Relaxed structures: Cd2AsPSe6

One point defect at a time was put into a sheet of Cd2AsPSe6: Cd vacancy (site 2 of 2); Se-on-Cd antisite (site 2 of 2). The perfect cell has 30 atoms. Its lattice was held, and the atoms relaxed.

A sheet of Cd2AsPSe6, relaxed in PBEsol (our DFT code):
30
Lattice="-9.7674 5.6392 0 0 -11.2784 0 0 0 16.6637" pbc="T T F"
Se -1.144 -9.567 6.549
Se -4.166 -7.485 6.549
Se -7.714 -5.504 6.549
Se -1.202 -5.504 6.549
Se -4.399 -3.928 6.549
Se -7.422 -1.846 6.549
Se -0.91 -1.846 6.549
Se -4.458 0.135 6.549
Se -7.655 1.711 6.549
P -6.512 -3.759 7.127
P 0 -3.759 7.127
P -3.256 1.88 7.127
Cd 0 -7.519 8.062
Cd -3.256 -1.88 8.062
Cd -6.512 3.759 8.062
Cd -3.256 -5.639 8.583
Cd -6.512 0 8.583
Cd 0 0 8.583
As -6.512 -3.759 9.498
As 0 -3.759 9.498
As -3.256 1.88 9.498
Se -1.977 -7.56 10.112
Se -5.559 -5.786 10.112
Se -8.743 -3.571 10.112
Se -2.232 -3.571 10.112
Se -5.233 -1.921 10.112
Se -8.815 -0.147 10.112
Se -2.303 -0.147 10.112
Se -5.487 2.068 10.112
Se -8.488 3.718 10.112

A sheet of Cd2AsPSe6, relaxed in LDA (SIESTA):
30
Lattice="-9.6877 5.5932 0 0 -11.1864 0 0 0 16.6637" pbc="T T F"
Se -1.097 -9.452 6.536
Se -4.183 -7.41 6.536
Se -7.638 -5.511 6.536
Se -1.179 -5.511 6.536
Se -4.326 -3.859 6.536
Se -7.412 -1.817 6.536
Se -0.954 -1.817 6.536
Se -4.408 0.083 6.536
Se -7.555 1.734 6.536
P -6.458 -3.729 7.127
P 0 -3.729 7.127
P -3.229 1.864 7.127
Cd 0 -7.458 8.124
Cd -3.229 -1.864 8.124
Cd -6.458 3.729 8.124
Cd -3.229 -5.593 8.51
Cd -6.458 0 8.51
Cd 0 0 8.51
As -6.458 -3.729 9.507
As 0 -3.729 9.507
As -3.229 1.864 9.507
Se -1.965 -7.434 10.126
Se -5.456 -5.768 10.126
Se -8.726 -3.578 10.126
Se -2.268 -3.578 10.126
Se -5.194 -1.841 10.126
Se -8.685 -0.175 10.126
Se -2.226 -0.175 10.126
Se -5.497 2.016 10.126
Se -8.423 3.753 10.126

A neutral Cd vacancy (site 2 of 2) in a sheet of Cd2AsPSe6, 30-atom cell, spin-polarized, relaxed in PBEsol (our DFT code):
29
Lattice="-9.7674 5.6392 0 0 -11.2784 0 0 0 16.6637" pbc="T T F"
Se -1.207 -9.366 6.523
Se -0.996 -5.55 6.523
Se -7.564 -2.001 6.523
Se -4.332 -7.582 6.581
Se -7.547 -5.6 6.581
Se -4.334 -3.858 6.563
Se -1.003 -1.824 6.563
Se -4.43 0.043 6.563
Se -7.656 1.904 6.581
P -6.463 -3.762 7.121
P -0.022 -3.716 7.121
P -3.283 1.839 7.121
Cd -3.256 -1.88 8.248
Cd 0 -11.061 8.351
Cd -3.068 -5.748 8.351
Cd -6.7 -0.108 8.351
Cd -6.512 3.759 8.4
As -6.494 -3.776 9.487
As -9.762 1.904 9.487
As -3.279 1.873 9.487
Se -2.047 -7.565 10.126
Se -5.314 -5.691 10.134
Se -2.235 -3.724 10.111
Se -8.704 -3.629 10.126
Se -5.364 -1.842 10.111
Se -8.784 -0.084 10.126
Se -2.169 -0.073 10.111
Se -5.527 1.808 10.134
Se -8.693 3.883 10.134

A neutral Cd vacancy (site 2 of 2) in a sheet of Cd2AsPSe6, 30-atom cell, spin-polarized, relaxed in LDA (SIESTA) (doubtful):
29
Lattice="-9.6877 5.5932 0 0 -11.1864 0 0 0 16.6637" pbc="T T F"
Se -1.134 -9.255 6.545
Se -0.989 -5.577 6.545
Se -7.564 -1.948 6.545
Se -4.298 -7.473 6.577
Se -7.526 -5.579 6.577
Se -4.275 -3.828 6.554
Se -1.006 -1.788 6.554
Se -4.407 0.023 6.554
Se -7.552 1.865 6.577
P -6.427 -3.718 7.12
P -0.025 -3.707 7.12
P -3.236 1.832 7.12
Cd -3.229 -1.864 8.221
Cd -0.004 -10.996 8.361
Cd -3.063 -5.685 8.361
Cd -6.621 -0.098 8.361
Cd -6.458 3.729 8.357
As -3.236 -9.311 9.499
As -6.464 -3.741 9.499
As -9.675 1.865 9.499
Se -1.895 -7.463 10.099
Se -5.269 -5.705 10.149
Se -2.272 -3.678 10.117
Se -8.735 -3.503 10.099
Se -5.278 -1.786 10.117
Se -8.745 -0.22 10.099
Se -2.137 -0.129 10.117
Se -5.535 1.823 10.149
Se -8.571 3.883 10.149

A neutral Se-on-Cd antisite (site 2 of 2) in a sheet of Cd2AsPSe6, 30-atom cell, relaxed in PBEsol (our DFT code):
30
Lattice="-9.7674 5.6392 0 0 -11.2784 0 0 0 16.6637" pbc="T T F"
Se -1.151 -9.115 6.542
Se -4.467 -7.649 6.51
Se -7.421 -5.683 6.51
Se -0.807 -5.724 6.542
Se -4.39 -3.607 6.495
Se -7.809 -2.078 6.542
Se -1.193 -1.998 6.495
Se -4.185 -0.034 6.495
Se -7.646 2.054 6.51
P -3.239 -9.394 7.039
P -0.004 -3.777 7.039
P -6.524 -3.747 7.039
Cd -0.038 -11.164 7.923
Cd -3.138 -5.664 7.923
Cd -6.592 -0.09 7.923
Cd -3.256 -1.88 8.487
Cd -6.512 3.759 8.508
As -6.428 -3.782 9.41
As -0.022 -3.675 9.41
As -3.318 1.818 9.41
Se -2.243 -3.964 10.046
Se -5.567 -1.714 10.046
Se -1.957 0.039 10.046
Se 0 -7.519 10.057
Se -5.191 -5.64 10.066
Se -5.545 1.676 10.066
Se -8.799 3.964 10.066
Se -2.57 -7.362 10.206
Se -8.618 -4.184 10.206
Se -8.347 0.268 10.206

A neutral Se-on-Cd antisite (site 2 of 2) in a sheet of Cd2AsPSe6, 30-atom cell, relaxed in LDA (SIESTA):
30
Lattice="-9.6877 5.5932 0 0 -11.1864 0 0 0 16.6637" pbc="T T F"
Se -4.42 -7.543 6.484
Se -7.404 -5.649 6.484
Se -4.322 -3.602 6.472
Se -1.178 -1.942 6.472
Se -4.187 -0.049 6.472
Se -7.552 2.006 6.484
Se -1.083 -9.041 6.566
Se -0.83 -5.728 6.566
Se -7.775 -2.011 6.566
P -3.198 -9.316 7.03
P -0.01 -3.759 7.03
P -6.48 -3.705 7.03
Cd -0.03 -11.099 7.976
Cd -3.139 -5.611 7.976
Cd -6.519 -0.069 7.976
Cd -3.229 -1.864 8.417
Cd -6.458 3.729 8.42
As -6.368 -3.75 9.408
As -0.027 -3.64 9.408
As -3.293 1.797 9.408
Se 0 -7.458 10.026
Se -5.163 -5.665 10.078
Se -2.289 -3.905 10.054
Se -5.466 -1.658 10.054
Se -1.932 -0.03 10.054
Se -5.554 1.711 10.078
Se -8.658 3.955 10.078
Se -2.567 -7.262 10.231
Se -8.574 -4.185 10.231
Se -8.235 0.26 10.231
